Relaxed structures: ScGe

In ScGe, every Ge atom was replaced by Ga or Sn. Each began in the structure of ScGe, and the atoms and the lattice relaxed within its symmetry.

ScGe (Cmcm), relaxed in BEEF-vdW (VASP):
{"group": "Cmcm", "cell": {"a": 4.024, "b": 10.129, "c": 3.792}, "sites": [["Ge", "4c", 0, 0.4092, 0.75], ["Sc", "4c", 0, 0.1356, 0.75]]}

ScGe (Cmcm), relaxed in WC (GPAW):
{"group": "Cmcm", "cell": {"a": 3.978, "b": 10.016, "c": 3.745}, "sites": [["Ge", "4c", 0, 0.4097, 0.75], ["Sc", "4c", 0, 0.1363, 0.75]]}

ScGe (Cmcm), relaxed in HSEsol (our DFT code):
{"group": "Cmcm", "cell": {"a": 3.972, "b": 10.0, "c": 3.728}, "sites": [["Ge", "4c", 0, 0.4107, 0.75], ["Sc", "4c", 0, 0.1369, 0.75]]}

ScGa (Cmcm), relaxed in HSE06 (our DFT code):
{"group": "Cmcm", "cell": {"a": 4.077, "b": 10.18, "c": 3.876}, "sites": [["Ga", "4c", 0, 0.4194, 0.75], ["Sc", "4c", 0, 0.1373, 0.75]]}

ScGa (Cmcm), relaxed in LDA (CP2K):
{"group": "Cmcm", "cell": {"a": 3.903, "b": 10.034, "c": 3.818}, "sites": [["Ga", "4c", 0, 0.4189, 0.75], ["Sc", "4c", 0, 0.1403, 0.75]]}

ScSn (Cmcm), relaxed in r2SCAN (our DFT code):
{"group": "Cmcm", "cell": {"a": 4.246, "b": 10.824, "c": 4.132}, "sites": [["Sc", "4c", 0, 0.1293, 0.75], ["Sn", "4c", 0, 0.4004, 0.75]]}

ScSn (Cmcm), relaxed in PBEsol (our DFT code):
{"group": "Cmcm", "cell": {"a": 4.21, "b": 10.706, "c": 4.086}, "sites": [["Sc", "4c", 0, 0.1292, 0.75], ["Sn", "4c", 0, 0.4004, 0.75]]}

ScSn (Cmcm), relaxed in BEEF-vdW (VASP):
{"group": "Cmcm", "cell": {"a": 4.281, "b": 10.879, "c": 4.158}, "sites": [["Sc", "4c", 0, 0.1268, 0.75], ["Sn", "4c", 0, 0.3987, 0.75]]}

ScSn (Cmcm), relaxed in WC (GPAW):
{"group": "Cmcm", "cell": {"a": 4.209, "b": 10.703, "c": 4.088}, "sites": [["Sc", "4c", 0, 0.1291, 0.75], ["Sn", "4c", 0, 0.4002, 0.75]]}

ScSn (Cmcm), relaxed in HSE06 (our DFT code):
{"group": "Cmcm", "cell": {"a": 4.23, "b": 10.822, "c": 4.129}, "sites": [["Sc", "4c", 0, 0.1297, 0.75], ["Sn", "4c", 0, 0.4005, 0.75]]}

ScSn (Cmcm), relaxed in HSEsol (our DFT code):
{"group": "Cmcm", "cell": {"a": 4.192, "b": 10.716, "c": 4.09}, "sites": [["Sc", "4c", 0, 0.1299, 0.75], ["Sn", "4c", 0, 0.4007, 0.75]]}
